Relaxed structures: GeSi3

One point defect at a time was put into GeSi3: Si vacancy (site 2 of 9); Ge vacancy (site 3 of 3). The perfect cell has 24 atoms. Its lattice was held, and the atoms relaxed.

GeSi3 (P1), relaxed in PBEsol (GPAW):
24
Lattice="-2.2388 -3.891 6.3445 2.2388 -3.891 -6.3445 10.0926 -1.9455 0.0064" pbc="T T T"
Si 10.077 -5.836 -4.781
Ge 10.125 -5.836 -2.39
Si 6.679 -3.891 -2.394
Si 3.379 -5.837 -2.343
Si 3.379 -1.946 -2.343
Ge 8.932 -7.782 -1.571
Si 5.602 -5.836 -1.578
Si 2.287 -3.891 -1.571
Ge 8.932 -3.891 -1.571
Si 5.602 -1.945 -1.578
Si 2.275 -7.782 0.78
Si 8.94 -7.782 0.816
Si 5.604 -5.836 0.795
Si 2.275 -3.891 0.78
Si 8.94 -3.891 0.816
Si 5.604 -1.945 0.795
Si 4.492 -7.782 1.583
Ge 1.127 -5.837 1.593
Si 7.839 -5.836 1.563
Si 4.492 -3.891 1.583
Ge 1.127 -1.946 1.593
Ge 7.886 -5.836 3.955
Si 4.441 -3.891 3.95
Si 0.048 -3.891 4.774

A neutral Si vacancy (site 2 of 9) in GeSi3 (P1), 24-atom cell, relaxed in PBEsol (GPAW):
23
Lattice="-2.2388 -3.891 6.3445 2.2388 -3.891 -6.3445 10.0926 -1.9455 0.0064" pbc="T T T"
Si 4.482 -3.898 -5.562
Si 6.71 -3.892 -4.76
Si 10.139 -5.861 -4.686
Si 6.718 -3.924 -2.39
Si 3.17 -5.727 -2.337
Ge 10.633 -5.956 -2.246
Ge 8.983 -7.726 -1.598
Si 5.468 -5.778 -1.588
Ge 9.054 -4.061 -1.61
Si 5.661 -1.941 -1.547
Si 2.213 -3.874 0.672
Si 8.908 -7.801 0.803
Si 5.568 -5.828 0.79
Si 8.91 -3.906 0.772
Si 5.635 -1.941 0.853
Si 4.433 -3.877 1.543
Ge 1.1 -5.823 1.576
Si 7.816 -5.845 1.555
Ge 1.072 -1.949 1.587
Si 4.396 -3.818 3.932
Ge 7.818 -5.881 3.955
Si 1.153 -5.772 4.001
Si -0.004 -3.868 4.77

A neutral Ge vacancy (site 3 of 3) in GeSi3 (P1), 24-atom cell, relaxed in PBEsol (GPAW):
23
Lattice="-2.2388 -3.891 6.3445 2.2388 -3.891 -6.3445 10.0926 -1.9455 0.0064" pbc="T T T"
Si 10.128 -5.82 -4.783
Ge 10.08 -5.872 -2.388
Si 3.37 -5.847 -2.37
Si 6.654 -3.884 -2.416
Si 3.294 -1.938 -2.322
Si 5.595 -5.837 -1.587
Si 2.252 -3.917 -1.593
Ge 8.916 -3.897 -1.583
Ge 8.959 -7.813 -1.46
Si 2.111 -7.62 0.778
Si 5.652 -5.866 0.787
Si 2.311 -3.868 0.761
Si 8.911 -3.926 0.811
Si 5.596 -1.889 0.78
Si 9.273 -7.871 0.949
Si 7.94 -5.948 1.538
Si 4.394 -7.736 1.553
Si 4.554 -3.89 1.59
Ge 1.118 -1.915 1.56
Ge 7.851 -5.837 3.92
Si 4.456 -3.895 3.979
Si 3.314 -5.833 4.736
Si -0.01 -3.865 4.766
